CdV2O4 (Cmcm)

CdV2O4 was derived from CaV2O4 (Cmcm) by replacing Ca by Cd. Relaxed with PBEsol (GPAW) in place of PBEsol (our DFT code), this cell has proportions that differ by 3%, so its geometry is uncertain.

Method
Our DFT code relaxed the cell in PBEsol, with our DFT code's soft PAW datasets, plane waves to 420 eV, Gaussian smearing of 0.1 eV. A copy was also relaxed with the machine-learned potential PET-OMat-S and r2SCAN (our DFT code).

Computing times, on virtual CPUs of a shared AMD EPYC server
Method | k-points | One run
PBEsol (our DFT code) | 12×12×4 | 89 s on 2 CPUs
r2SCAN (our DFT code) | 12×12×4 | 1.9 min on 2 CPUs
HSE06 (our DFT code) | 11×11×4 | 2.1 min on 16 CPUs
PET-OMat-S | n/a | under 1 s on 1 CPU
PBEsol+DMFT (w2dynamics) | 12×12×4 | not given
One run is the wall time to compute the 14-atom cell from scratch, at fixed geometry with those k-points, plus any analysis of its bands, orbitals and charges, which differs between methods. DMFT's k-points and times are for primitive cells, which can have fewer atoms, and one run covers its bands and all the iterations of its loop.

PBEsol often misses the gap of magnetic compounds like this one. Bulk CdV2O4 was computed with parallel spins. At its relaxed geometry under PBEsol, the lower of two antiparallel starts ends about 20 meV per magnetic atom lower, so the moment, gap and stability given are not the ground state's.

Structure
data_CdV2O4
_symmetry_space_group_name_H-M 'Cmcm'
_symmetry_Int_Tables_number 63
_cell_length_a 3.082
_cell_length_b 9.147
_cell_length_c 9.862
_cell_angle_alpha 90
_cell_angle_beta 90
_cell_angle_gamma 90
loop_
_atom_site_label
_atom_site_fract_x
_atom_site_fract_y
_atom_site_fract_z
O1 0 0 0
O2 0 0.5536 0.25
O3 0 0.2611 0.1022
Cd1 0 0.1319 0.75
V1 0 0.6134 0.0595

Stability
At 0 K, PBEsol finds no imaginary vibration at the zone centre, though PET-OMat-S finds it unstable, with imaginary vibration at the zone centre (down to 179i cm⁻¹).

Properties
Formation energy (eV/atom): PBEsol gives −1.912
Spin moment per atom (μB): PBEsol gives 0.14, r2SCAN gives 0.57
Volume per atom (Å³): PBEsol gives 9.93, PET-OMat-S gives 11.16
Bulk modulus (GPa): PBEsol gives 221

It has no band gap in PBEsol, and the states at the Fermi level are mainly V d. In GPAW, PBEsol converged to another spin state. Dynamical mean-field theory (PBEsol+DMFT in w2dynamics; U = 5.8 eV and J = 0.64 eV on V d; a static U of 8 eV on O p) describes the paramagnet at 600 K. Such results depend on U and J, and some true Mott insulators stay metals. The paramagnet is a metal whose quasiparticles are damped, so its mass enhancement is rough. It has a mass enhancement of 2.6 and unscreened d moments of up to 1.0 μB.